Relaxed structures: Y2TiNbGe2

In Y2TiNbGe2, every Y atom was replaced by La, Er or Lu. Each began in the structure of Y2TiNbGe2, and the atoms and the lattice relaxed within its symmetry.

Y2TiNbGe2 (P-4m2), spin-polarized, relaxed in PBEsol (VASP):
{"group": "P-4m2", "cell": {"a": 3.993, "c": 7.677}, "sites": [["Ge", "2g", 0, 0.5, 0.7541], ["Nb", "1b", 0.5, 0.5, 0], ["Ti", "1a", 0, 0, 0], ["Y", "2g", 0, 0.5, 0.3463]]}

Y2TiNbGe2 (P-4m2), spin-polarized, relaxed in LDA (Quantum ESPRESSO):
{"group": "P-4m2", "cell": {"a": 3.951, "c": 7.624}, "sites": [["Ge", "2g", 0, 0.5, 0.7536], ["Nb", "1b", 0.5, 0.5, 0], ["Ti", "1a", 0, 0, 0], ["Y", "2g", 0, 0.5, 0.3473]]}

Y2TiNbGe2 (P-4m2), spin-polarized, relaxed in r2SCAN+D3(BJ) (our DFT code):
{"group": "P-4m2", "cell": {"a": 3.998, "c": 7.77}, "sites": [["Ge", "2g", 0, 0.5, 0.7562], ["Nb", "1b", 0.5, 0.5, 0], ["Ti", "1a", 0, 0, 0], ["Y", "2g", 0, 0.5, 0.3485]]}

Y2TiNbGe2 (P-4m2), spin-polarized, relaxed in HSE06 (our DFT code):
{"group": "P-4m2", "cell": {"a": 4.021, "c": 7.782}, "sites": [["Ge", "2g", 0, 0.5, 0.7573], ["Nb", "1b", 0.5, 0.5, 0], ["Ti", "1a", 0, 0, 0], ["Y", "2g", 0, 0.5, 0.3449]]}

Y2TiNbGe2 (P-4m2), spin-polarized, relaxed in HISS (our DFT code):
{"group": "P-4m2", "cell": {"a": 4.018, "c": 7.786}, "sites": [["Ge", "2g", 0, 0.5, 0.7567], ["Nb", "1b", 0.5, 0.5, 0], ["Ti", "1a", 0, 0, 0], ["Y", "2g", 0, 0.5, 0.347]]}

La2TiNbGe2 (P-4m2), relaxed in PBEsol (VASP):
{"group": "P-4m2", "cell": {"a": 4.058, "c": 8.194}, "sites": [["Ge", "2g", 0, 0.5, 0.7797], ["La", "2g", 0, 0.5, 0.3504], ["Nb", "1b", 0.5, 0.5, 0], ["Ti", "1a", 0, 0, 0]]}

La2TiNbGe2 (P-4m2), relaxed in LDA (Quantum ESPRESSO):
{"group": "P-4m2", "cell": {"a": 4.023, "c": 8.076}, "sites": [["Ge", "2g", 0, 0.5, 0.7792], ["La", "2g", 0, 0.5, 0.3543], ["Nb", "1b", 0.5, 0.5, 0], ["Ti", "1a", 0, 0, 0]]}

La2TiNbGe2 (P-4m2), relaxed in r2SCAN+D3(BJ) (our DFT code):
{"group": "P-4m2", "cell": {"a": 4.081, "c": 8.315}, "sites": [["Ge", "2g", 0, 0.5, 0.7807], ["La", "2g", 0, 0.5, 0.3465], ["Nb", "1b", 0.5, 0.5, 0], ["Ti", "1a", 0, 0, 0]]}

La2TiNbGe2 (P-4m2), relaxed in HSE06 (our DFT code):
{"group": "P-4m2", "cell": {"a": 4.09, "c": 8.546}, "sites": [["Ge", "2g", 0, 0.5, 0.7882], ["La", "2g", 0, 0.5, 0.3363], ["Nb", "1b", 0.5, 0.5, 0], ["Ti", "1a", 0, 0, 0]]}

La2TiNbGe2 (P-4m2), relaxed in HISS (our DFT code):
{"group": "P-4m2", "cell": {"a": 4.086, "c": 8.614}, "sites": [["Ge", "2g", 0, 0.5, 0.7915], ["La", "2g", 0, 0.5, 0.3327], ["Nb", "1b", 0.5, 0.5, 0], ["Ti", "1a", 0, 0, 0]]}

Lu2TiNbGe2 (P-4m2), relaxed in PBEsol (VASP):
{"group": "P-4m2", "cell": {"a": 3.948, "c": 7.481}, "sites": [["Ge", "2g", 0, 0.5, 0.745], ["Lu", "2g", 0, 0.5, 0.3468], ["Nb", "1b", 0.5, 0.5, 0], ["Ti", "1a", 0, 0, 0]]}

Lu2TiNbGe2 (P-4m2), relaxed in r2SCAN+D3(BJ) (our DFT code):
{"group": "P-4m2", "cell": {"a": 3.966, "c": 7.489}, "sites": [["Ge", "2g", 0, 0.5, 0.7433], ["Lu", "2g", 0, 0.5, 0.3457], ["Nb", "1b", 0.5, 0.5, 0], ["Ti", "1a", 0, 0, 0]]}

Lu2TiNbGe2 (P-4m2), relaxed in HSE06 (our DFT code):
{"group": "P-4m2", "cell": {"a": 4.006, "c": 7.535}, "sites": [["Ge", "2g", 0, 0.5, 0.7476], ["Lu", "2g", 0, 0.5, 0.3432], ["Nb", "1b", 0.5, 0.5, 0], ["Ti", "1a", 0, 0, 0]]}

Lu2TiNbGe2 (P-4m2), relaxed in HISS (our DFT code):
{"group": "P-4m2", "cell": {"a": 3.997, "c": 7.524}, "sites": [["Ge", "2g", 0, 0.5, 0.7476], ["Lu", "2g", 0, 0.5, 0.3425], ["Nb", "1b", 0.5, 0.5, 0], ["Ti", "1a", 0, 0, 0]]}

La2TiNbGe2 (P-4m2), held on the lattice of Y2TiNbGe2, relaxed in r2SCAN (our DFT code):
{"group": "P-4m2", "cell": {"a": 4.021, "c": 7.815}, "sites": [["Ge", "2g", 0, 0.5, 0.7753], ["La", "2g", 0, 0.5, 0.3633], ["Nb", "1b", 0.5, 0.5, 0], ["Ti", "1a", 0, 0, 0]]}

La2TiNbGe2 (P-4m2), held on the lattice of Y2TiNbGe2, relaxed in PBEsol (VASP):
{"group": "P-4m2", "cell": {"a": 3.994, "c": 7.677}, "sites": [["Ge", "2g", 0, 0.5, 0.7738], ["La", "2g", 0, 0.5, 0.3646], ["Nb", "1b", 0.5, 0.5, 0], ["Ti", "1a", 0, 0, 0]]}

La2TiNbGe2 (P-4m2), held on the lattice of Y2TiNbGe2, relaxed in r2SCAN+D3(BJ) (our DFT code):
{"group": "P-4m2", "cell": {"a": 3.999, "c": 7.769}, "sites": [["Ge", "2g", 0, 0.5, 0.7747], ["La", "2g", 0, 0.5, 0.3654], ["Nb", "1b", 0.5, 0.5, 0], ["Ti", "1a", 0, 0, 0]]}

La2TiNbGe2 (P-4m2), held on the lattice of Y2TiNbGe2, relaxed in HSE06 (our DFT code):
{"group": "P-4m2", "cell": {"a": 4.021, "c": 7.782}, "sites": [["Ge", "2g", 0, 0.5, 0.7754], ["La", "2g", 0, 0.5, 0.3605], ["Nb", "1b", 0.5, 0.5, 0], ["Ti", "1a", 0, 0, 0]]}

La2TiNbGe2 (P-4m2), held on the lattice of Y2TiNbGe2, relaxed in HISS (our DFT code):
{"group": "P-4m2", "cell": {"a": 4.018, "c": 7.786}, "sites": [["Ge", "2g", 0, 0.5, 0.7763], ["La", "2g", 0, 0.5, 0.3602], ["Nb", "1b", 0.5, 0.5, 0], ["Ti", "1a", 0, 0, 0]]}
